Relaxed structures: Cd2SSe

The S and Se atoms of Cd2SSe were arranged in different patterns on the sites that they share. All patterns used one cell of 16 atoms with 8 of these sites, and the atoms and the lattice relaxed.

Cd2SSe (Cc), relaxed in PBEsol (VASP):
{"group": "Cc", "cell": {"a": 8.436, "b": 14.612, "c": 8.066, "beta": 121.53}, "sites": [["Cd", "4a", 0.113, 0.4609, 0.4869], ["Cd", "4a", 0.1338, 0.0443, 0.0098], ["Cd", "4a", 0.366, 0.2902, 0.9991], ["Cd", "4a", 0.3809, 0.2069, 0.499], ["S", "4a", 0.188, 0.2087, 0.1282], ["S", "4a", 0.4339, 0.0417, 0.6171], ["Se", "4a", 0.183, 0.2922, 0.6175], ["Se", "4a", 0.4368, 0.4585, 0.1277]]}
